RuAsS (P21)

RuAsS was modelled from RuAsSe (P21) by replacing Se by S.

How was it computed?
r2SCAN: meta-GGA DFT (VASP), gave the structure
HSE06: hybrid DFT (VASP), at the r2SCAN geometry
PBEsol: plane-wave DFT (VASP), relaxed for itself

Computing times, on virtual CPUs of a shared Intel Xeon server
Method | k-points | One run
r2SCAN (VASP) | 5×5×5 | not given
r2SCAN (GPAW) | 5×5×5 | 5.3 min on 4 CPUs
PBEsol (VASP) | 5×5×5 | not given
TM (VASP) | 5×5×5 | not given
GLLB-SC (GPAW) | 5×5×5 | 4 min on 2 CPUs
HSE06 (VASP) | 3×3×3 | not given
PBEsol+DMFT (w2dynamics) | 6×6×6 | not given
One run is the wall time to compute the 12-atom cell from scratch, at fixed geometry with those k-points, plus any analysis of its bands, orbitals and charges, which differs between methods. Semilocal runs correct the energies, forces and stresses of HSE06 (VASP) for a coarse k-mesh, and a single run's time leaves them out. DMFT's k-points and times are for primitive cells, which can have fewer atoms, and one run covers its bands and all the iterations of its loop.

The formation energy's elemental references include the S8 molecule. The HSE06 k-mesh is coarse, which can put its gap about 0.05 eV off.

What does the calculation predict?
Property | r2SCAN | HSE06 | PBEsol
Band gap (eV) | 1.15 | 1.81 | 1.04
Formation energy (eV/atom) | −0.612 | n/a | −0.577
Volume per atom (Å³) | 16.29 | n/a | 15.94
Harmonic-mean electron mass (m_e) | 1.837 | 1.804 | n/a
Harmonic-mean hole mass (m_e) | 1.04 | 1.12 | 0.96

In r2SCAN the gap is indirect; the valence edge is mainly Ru d; the conduction edge is mainly Ru d. Dynamical mean-field theory (PBEsol+DMFT in w2dynamics; U = 4.7 eV and J = 0.62 eV on Ru d; a static U of 2 eV on As p and 3 eV on S p) describes the paramagnet at 600 K. Such results depend on U and J, and a gap is typically 0.6 eV off. The paramagnet is an insulator, whose states are 66% Ru d just below the gap and 59% just above. It has a gap of about 1.0 eV and no large unscreened d moment.

What has been measured?
A sample of this composition has been made, with a cell that fits P21/c (Snetsinger, 1972).

What is known of its stability?
At 0 K, the machine-learned potential PET-OMat-S finds no imaginary vibration at the zone centre.

Where are the atoms?
data_RuAsS
_symmetry_space_group_name_H-M 'P21'
_symmetry_Int_Tables_number 4
_cell_length_a 5.936
_cell_length_b 5.922
_cell_length_c 6.013
_cell_angle_alpha 90
_cell_angle_beta 112.3
_cell_angle_gamma 90
loop_
_atom_site_label
_atom_site_fract_x
_atom_site_fract_y
_atom_site_fract_z
As1 0.1592 0.635 0.0702
As2 0.3463 0.129 0.3805
S1 0.1607 0.8774 0.5659
S2 0.3447 0.3844 0.8811
Ru1 0.2176 0.504 0.465
Ru2 0.2318 0.0011 0.9518